Computed properties of Nb2SiC (P4/mmm)

Nb2SiC was modelled from TaC (Fm-3m) by replacing Ta by Nb, then replacing 50% of the C by Si in an ordered pattern.

The geometry is from PBE (Quantum ESPRESSO, 80 Ry cutoff) under symmetry constraints. Values from the machine-learned potential PET-OMAD-S follow a separate relaxation.

Computing times, on virtual CPUs of a shared server
Method | k-points | One run
PBE (Quantum ESPRESSO) | 11×11×8 | 74 s on 6 CPUs
PET-OMAD-S | n/a | under 1 s on 1 CPU
One run is the wall time to compute the 4-atom cell from scratch, at fixed geometry with those k-points, plus any analysis of its bands, orbitals and charges, which differs between methods.

The density of states is a broadened average over interpolated bands, and can be 20% or more from the value at the Fermi level itself. The formation energy's elemental references include diamond-cubic C. The Fermi velocity is from interpolated bands, which at times puts it 10 to 20% too low.

Property | PBE | PET-OMAD-S
Formation energy (eV/atom) | −0.013 | −0.076
Volume per atom (Å³) | 14.20 | 13.84
Bulk modulus (GPa) | n/a | 207
Density of states at E_F (states/eV per atom) | 0.53 | n/a
Highest phonon at Γ (cm⁻¹) | n/a | 500
Mean Fermi velocity (10⁵ m/s) | 5.6 | n/a

It has no band gap in PBE, and the states at the Fermi level are mainly Nb d.

At 0 K, PBE in the program GPAW finds it unstable, with imaginary vibration at the zone centre (down to 36i cm⁻¹).

The crystal is tetragonal (P4/mmm). Its primitive cell in POSCAR format:
Nb2SiC
1.0
0 -2.4196 -2.4196
0 -2.4196 2.4196
-4.8499 0 0
C Si Nb
1 1 2
Direct
0 0 0.5
0.5 0.5 0
0 0 0
0.5 0.5 0.5